Triclinic In2GaAlSb2As2 from first principles

In2GaAlSb2As2 was built from In2GaAlAs4 (Pm; itself made from GaAs by substitution) by making a 2 + 2 superlattice of As and Sb (010) planes ({11-20} on the underlying hexagonal axes).

Structure relaxed by PBE in the program VASP. Relaxed separately: the machine-learned potential PET-OMat-S.

Computing times, on virtual CPUs of a shared server
Method | k-points | One run
PBE (VASP) | 4×3×3 | 3.6 min on 4 CPUs
PET-OMat-S | n/a | under 1 s on 1 CPU
One run is the wall time to compute the 16-atom cell from scratch, at fixed geometry with those k-points, plus any analysis of its bands, orbitals and charges, which differs between methods.

The crystal is triclinic (P1). Its primitive cell in fractional coordinates:
a, b, c = 7.2, 7.54, 8.76 Å; α, β, γ = 89.97°, 89.98°, 89.98°
Al 0.0106 0.8431 0.0135
Al 0.9866 0.8187 0.4841
Ga 0.9881 0.3203 0.7644
Ga 0.0104 0.3422 0.2379
Sb 0.3594 0.3307 0.757
Sb 0.884 0.1678 0.4929
Sb 0.3581 0.8305 0.4933
Sb 0.885 0.669 0.7576
As 0.3617 0.3383 0.2376
As 0.8904 0.1617 0.0094
As 0.3592 0.838 0.0121
As 0.8903 0.6637 0.24
In 0.5144 0.1565 0.0105
In 0.4893 0.1809 0.4846
In 0.4901 0.6809 0.7655
In 0.5142 0.6578 0.2395

Property | Method and value
Formation energy (eV/atom) | PBE gives −0.188, PET-OMat-S gives −0.187
Volume per atom (Å³) | PBE gives 29.72, PET-OMat-S gives 29.75
Bulk modulus (GPa) | PET-OMat-S gives 46

It has no band gap in PBE.

At 0 K, PET-OMat-S finds no imaginary vibration at the zone centre.